Crystal record: Ca2MgPdHg (Imm2)

Ca2MgPdHg was modelled from Ca2MgPdZn (Imm2; itself made from Ca2Pd2Cd by substitution) by replacing Zn by Hg.

Method
Structure relaxed by PBEsol in the program VASP. Relaxed separately: the machine-learned potential PET-OMat-S.

Computing times, on virtual CPUs of a shared server
Method | k-points | One run
PBEsol (VASP) | 11×11×11 | not given
r2SCAN (GPAW) | 11×11×11 | 7.9 min on 8 CPUs
PET-OMat-S | n/a | 1.4 s on 1 CPU
One run is the wall time to compute the 5-atom cell from scratch, at fixed geometry with those k-points, plus any analysis of its bands, orbitals and charges, which differs between methods.

The density of states is a broadened average over interpolated bands, and can be 20% or more from the value at the Fermi level itself.

Structure
The crystal is orthorhombic (Imm2). Its primitive cell in fractional coordinates:
a, b, c = 5.864, 5.864, 5.864 Å; α, β, γ = 136.02°, 80.83°, 116.09°
Mg 0.9801 0.9801 0
Ca 0.3027 0.5049 0.7977
Ca 0.7072 0.5049 0.2023
Hg 0.2784 0.7784 0.5
Pd 0.7316 0.2316 0.5

Stability
At 0 K, PET-OMat-S finds a vibration that is very soft or unstable.

Properties
Method | Formation energy (eV/atom) | Volume per atom (Å³) | Bulk modulus (GPa) | Density of states at E_F (states/eV per atom)
PBEsol | −0.533 | 24.34 | n/a | 0.57
PET-OMat-S | −0.532 | 25.59 | 42 | n/a

It has no band gap in PBEsol.